Relaxed structures: Mg2Y3

One point defect at a time was put into Mg2Y3: Mg vacancy (site 1 of 2); Y-on-Mg antisite (site 1 of 2); Y interstitial. The perfect cell has 40 atoms. Its lattice was held, and the atoms relaxed.

Mg2Y3 (P4/mmm), relaxed in PBEsol:
{"group": "P4/mmm", "cell": {"a": 3.693, "c": 20.178}, "sites": [["Mg", "2h", 0.5, 0.5, 0.0957], ["Mg", "2h", 0.5, 0.5, 0.2855], ["Y", "1a", 0, 0, 0], ["Y", "1d", 0.5, 0.5, 0.5], ["Y", "2g", 0, 0, 0.1905], ["Y", "2g", 0, 0, 0.382]]}

A neutral Mg vacancy (site 1 of 2) in Mg2Y3 (P4/mmm), 40-atom cell, relaxed in r2SCAN:
{"group": "I4mm", "cell": {"a": 7.525, "c": 40.963}, "sites": [["Mg", "2a", 0, 0, 0.1089], ["Mg", "2a", 0, 0, 0.2012], ["Mg", "2a", 0, 0, 0.3937], ["Mg", "2a", 0, 0, 0.6081], ["Mg", "2a", 0, 0, 0.7043], ["Mg", "2a", 0, 0, 0.7976], ["Mg", "2a", 0, 0, 0.8901], ["Mg", "4b", 0, 0.5, 0.1083], ["Mg", "4b", 0, 0.5, 0.2034], ["Mg", "4b", 0, 0.5, 0.2977], ["Mg", "4b", 0, 0.5, 0.3908], ["Y", "2a", 0, 0, 0.499], ["Y", "2a", 0, 0, 0.9998], ["Y", "4b", 0, 0.5, 0.4997], ["Y", "8c", 0.2471, 0.2471, 0.2509], ["Y", "8c", 0.2475, 0.2475, 0.344], ["Y", "8c", 0.2476, 0.2476, 0.6559], ["Y", "8c", 0.2478, 0.2478, 0.939], ["Y", "8c", 0.25, 0.25, 0.5602]]}

A neutral Mg vacancy (site 1 of 2) in Mg2Y3 (P4/mmm), 40-atom cell, relaxed in PBEsol:
{"group": "I4mm", "cell": {"a": 7.386, "c": 40.356}, "sites": [["Mg", "2a", 0, 0, 0.1082], ["Mg", "2a", 0, 0, 0.2011], ["Mg", "2a", 0, 0, 0.3941], ["Mg", "2a", 0, 0, 0.6074], ["Mg", "2a", 0, 0, 0.7043], ["Mg", "2a", 0, 0, 0.7979], ["Mg", "2a", 0, 0, 0.8904], ["Mg", "4b", 0, 0.5, 0.1077], ["Mg", "4b", 0, 0.5, 0.2033], ["Mg", "4b", 0, 0.5, 0.2978], ["Mg", "4b", 0, 0.5, 0.3915], ["Y", "2a", 0, 0, 0.4992], ["Y", "2a", 0, 0, 0.9998], ["Y", "4b", 0, 0.5, 0.4997], ["Y", "8c", 0.2464, 0.2464, 0.3442], ["Y", "8c", 0.2468, 0.2468, 0.251], ["Y", "8c", 0.2475, 0.2475, 0.6556], ["Y", "8c", 0.2476, 0.2476, 0.9401], ["Y", "8c", 0.2498, 0.2498, 0.0591]]}

A neutral Y-on-Mg antisite (site 1 of 2) in Mg2Y3 (P4/mmm), 40-atom cell, relaxed in r2SCAN:
{"group": "I4mm", "cell": {"a": 7.525, "c": 40.963}, "sites": [["Mg", "2a", 0, 0, 0.107], ["Mg", "2a", 0, 0, 0.2016], ["Mg", "2a", 0, 0, 0.3908], ["Mg", "2a", 0, 0, 0.6071], ["Mg", "2a", 0, 0, 0.7001], ["Mg", "2a", 0, 0, 0.7965], ["Mg", "2a", 0, 0, 0.8963], ["Mg", "4b", 0, 0.5, 0.1072], ["Mg", "4b", 0, 0.5, 0.2004], ["Mg", "4b", 0, 0.5, 0.2978], ["Mg", "4b", 0, 0.5, 0.3942], ["Y", "2a", 0, 0, 0.3011], ["Y", "2a", 0, 0, 0.5007], ["Y", "2a", 0, 0, 0.9997], ["Y", "4b", 0, 0.5, 0.0003], ["Y", "8c", 0.2416, 0.2416, 0.8477], ["Y", "8c", 0.2473, 0.2473, 0.7475], ["Y", "8c", 0.2482, 0.2482, 0.441], ["Y", "8c", 0.2498, 0.2498, 0.0598], ["Y", "8c", 0.2498, 0.2498, 0.6538]]}

A neutral Y-on-Mg antisite (site 1 of 2) in Mg2Y3 (P4/mmm), 40-atom cell, relaxed in PBEsol:
{"group": "I4mm", "cell": {"a": 7.386, "c": 40.356}, "sites": [["Mg", "2a", 0, 0, 0.1068], ["Mg", "2a", 0, 0, 0.2003], ["Mg", "2a", 0, 0, 0.3916], ["Mg", "2a", 0, 0, 0.6064], ["Mg", "2a", 0, 0, 0.7006], ["Mg", "2a", 0, 0, 0.796], ["Mg", "2a", 0, 0, 0.8969], ["Mg", "4b", 0, 0.5, 0.1066], ["Mg", "4b", 0, 0.5, 0.2003], ["Mg", "4b", 0, 0.5, 0.2978], ["Mg", "4b", 0, 0.5, 0.3947], ["Y", "2a", 0, 0, 0.3026], ["Y", "2a", 0, 0, 0.5007], ["Y", "2a", 0, 0, 0.9996], ["Y", "4b", 0, 0.5, 0.0003], ["Y", "8c", 0.2413, 0.2413, 0.8478], ["Y", "8c", 0.2479, 0.2479, 0.442], ["Y", "8c", 0.2492, 0.2492, 0.6535], ["Y", "8c", 0.2493, 0.2493, 0.0589], ["Y", "8c", 0.2499, 0.2499, 0.7476]]}

A neutral Y interstitial in Mg2Y3 (P4/mmm), 40-atom cell, relaxed in r2SCAN:
{"group": "Imm2", "cell": {"a": 7.525, "b": 40.963, "c": 7.525}, "sites": [["Mg", "8e", 0.2425, 0.3889, 0.2427], ["Mg", "8e", 0.243, 0.389, 0.7571], ["Mg", "8e", 0.2481, 0.2033, 0.2482], ["Mg", "8e", 0.2484, 0.2033, 0.7517], ["Y", "2a", 0, 0, 0.0075], ["Y", "4c", 0.2194, 0.5, 0.7814], ["Y", "4c", 0.2231, 0.5, 0.2237], ["Y", "4d", 0, 0.0591, 0.499], ["Y", "4d", 0, 0.0714, 0.9978], ["Y", "4d", 0, 0.156, 0.5], ["Y", "4d", 0, 0.1567, 0.0002], ["Y", "4d", 0, 0.25, 0.5], ["Y", "4d", 0, 0.2504, 0.9998], ["Y", "4d", 0, 0.3408, 0.9995], ["Y", "4d", 0, 0.344, 0.5001], ["Y", "4d", 0, 0.4362, 0.0014], ["Y", "4d", 0, 0.441, 0.5015]]}

A neutral Y interstitial in Mg2Y3 (P4/mmm), 40-atom cell, relaxed in PBEsol:
{"group": "Imm2", "cell": {"a": 7.386, "b": 40.356, "c": 7.386}, "sites": [["Mg", "8e", 0.2419, 0.3896, 0.2421], ["Mg", "8e", 0.2421, 0.3897, 0.7578], ["Mg", "8e", 0.2474, 0.2032, 0.2475], ["Mg", "8e", 0.2475, 0.2032, 0.7524], ["Y", "2a", 0, 0, 0.0077], ["Y", "4c", 0.2169, 0.5, 0.7839], ["Y", "4c", 0.2204, 0.5, 0.221], ["Y", "4d", 0, 0.0582, 0.4988], ["Y", "4d", 0, 0.0709, 0.9981], ["Y", "4d", 0, 0.156, 0.0002], ["Y", "4d", 0, 0.1561, 0.4998], ["Y", "4d", 0, 0.25, 0.4999], ["Y", "4d", 0, 0.2506, 0.9999], ["Y", "4d", 0, 0.3409, 0.9997], ["Y", "4d", 0, 0.3439, 0.5001], ["Y", "4d", 0, 0.4373, 0.0016], ["Y", "4d", 0, 0.4419, 0.5013]]}
